Relaxed structures: MnMoO4

In MnMoO4, one Mo atom in 4 was replaced by Nb or Ta. All runs used one cell of 24 atoms, in which the atoms and the lattice relaxed.

MnMoO4 (P2/c), spin-polarized, not the ground state, relaxed in r2SCAN+rVV10:
{"group": "P2/c", "cell": {"a": 4.528, "b": 5.46, "c": 4.793, "beta": 91.71}, "sites": [["Mn", "2e", 0, 0.1292, 0.75], ["Mo", "2f", 0.5, 0.3777, 0.25], ["O", "4g", 0.2312, 0.122, 0.0811], ["O", "4g", 0.2455, 0.3659, 0.5956]]}

Nb substituting for Mo in MnMoO4 (P2/c), 1 in 4, spin-polarized, not the ground state, relaxed in LDA:
24
Lattice="-4.3988 0 -4.796 4.4931 0 -4.7967 4.446 -5.4153 -0.0003" pbc="T T T"
Mn 0.083 -0.723 -8.394
Mo 2.323 -3.459 -8.243
O 3.528 -4.751 -7.561
O 3.439 -1.976 -7.646
O 1.109 -0.696 -6.833
O 1.109 -3.464 -6.698
Mn 4.629 -4.7 -6
Mo 2.282 -2.035 -5.996
O 3.455 -3.464 -5.293
O -1.131 -3.405 -5.177
O 3.454 -0.696 -5.158
O -0.925 -0.618 -5.196
O 1.036 -4.751 -4.431
O 5.544 -4.744 -4.382
O 1.125 -1.976 -4.345
O 5.643 -2.018 -4.337
Mo 2.24 -3.459 -3.748
Mn 0.035 -0.686 -3.597
O 3.319 -2.018 -2.858
O 3.419 -4.744 -2.813
O 1.202 -3.405 -2.018
O 0.995 -0.618 -1.999
Mn 4.333 -4.7 -1.195
Nb 2.235 -1.877 -1.199

Ta substituting for Mo in MnMoO4 (P2/c), 1 in 4, spin-polarized, not the ground state, relaxed in LDA:
24
Lattice="-4.3932 0 -4.7967 4.4907 0 -4.8009 4.442 -5.4158 -0.0021" pbc="T T T"
Mn 0.085 -0.722 -8.398
Mo 2.321 -3.465 -8.234
O 3.53 -4.757 -7.569
O 3.44 -1.98 -7.65
O 1.114 -0.696 -6.84
O 1.103 -3.464 -6.701
Mn 4.63 -4.7 -6.007
Mo 2.282 -2.035 -6
O 3.461 -3.464 -5.298
O -1.134 -3.397 -5.177
O 3.45 -0.696 -5.159
O -0.921 -0.612 -5.205
O 1.034 -4.757 -4.43
O 5.54 -4.747 -4.385
O 5.647 -2.019 -4.351
O 1.124 -1.98 -4.349
Mo 2.243 -3.465 -3.765
Mn 0.037 -0.685 -3.599
O 3.31 -2.019 -2.852
O 3.417 -4.747 -2.818
O 1.207 -3.397 -2.021
O 0.994 -0.612 -1.994
Mn 4.327 -4.7 -1.195
Ta 2.233 -1.878 -1.201
